Relaxed structures: GaNF

In GaNF, every F atom was replaced by Cl or Br. Each began in the structure of GaNF, and the atoms and the lattice relaxed within its symmetry.

GaNF (C2/m), unstable to distortion according to a learned potential, relaxed in rVV10 (our DFT code):
{"group": "C2/m", "cell": {"a": 5.191, "b": 4.972, "c": 9.059, "beta": 104.13}, "sites": [["F", "4i", 0.2363, 0.5, 0.419], ["Ga", "4i", 0.1422, 0, 0.3396], ["N", "4g", 0, 0.3888, 0]]}

GaNF (C2/m), unstable to distortion according to a learned potential, relaxed in r2SCAN+rVV10 (our DFT code):
{"group": "C2/m", "cell": {"a": 5.081, "b": 4.967, "c": 9.305, "beta": 101.68}, "sites": [["F", "4i", 0.2465, 0, 0.5671], ["Ga", "4i", 0.1153, 0, 0.3433], ["N", "4g", 0, 0.3898, 0]]}

GaNF (C2/m), unstable to distortion according to a learned potential, relaxed in LDA (SIESTA):
{"group": "C2/m", "cell": {"a": 4.815, "b": 4.616, "c": 8.565, "beta": 105.26}, "sites": [["F", "4i", 0.2169, 0.5, 0.4168], ["Ga", "4i", 0.1508, 0, 0.3267], ["N", "4g", 0, 0.3776, 0]]}

GaNCl (C2/m), relaxed in rVV10 (our DFT code):
{"group": "C2/m", "cell": {"a": 5.901, "b": 5.896, "c": 9.494, "beta": 107.18}, "sites": [["Cl", "4i", 0.1931, 0.5, 0.3795], ["Ga", "4i", 0.1653, 0, 0.3225], ["N", "4g", 0, 0.4063, 0]]}

GaNBr (C2/m), relaxed in r2SCAN+rVV10 (our DFT code):
{"group": "C2/m", "cell": {"a": 6.118, "b": 6.106, "c": 9.527, "beta": 101.29}, "sites": [["Br", "4i", 0.2135, 0.5, 0.3787], ["Ga", "4i", 0.1912, 0, 0.326], ["N", "4g", 0, 0.4104, 0]]}

GaNBr (C2/m), relaxed in LDA (SIESTA):
{"group": "C2/m", "cell": {"a": 5.817, "b": 5.801, "c": 8.964, "beta": 103.54}, "sites": [["Br", "4i", 0.2051, 0.5, 0.3774], ["Ga", "4i", 0.1751, 0, 0.3011], ["N", "4g", 0, 0.4028, 0]]}
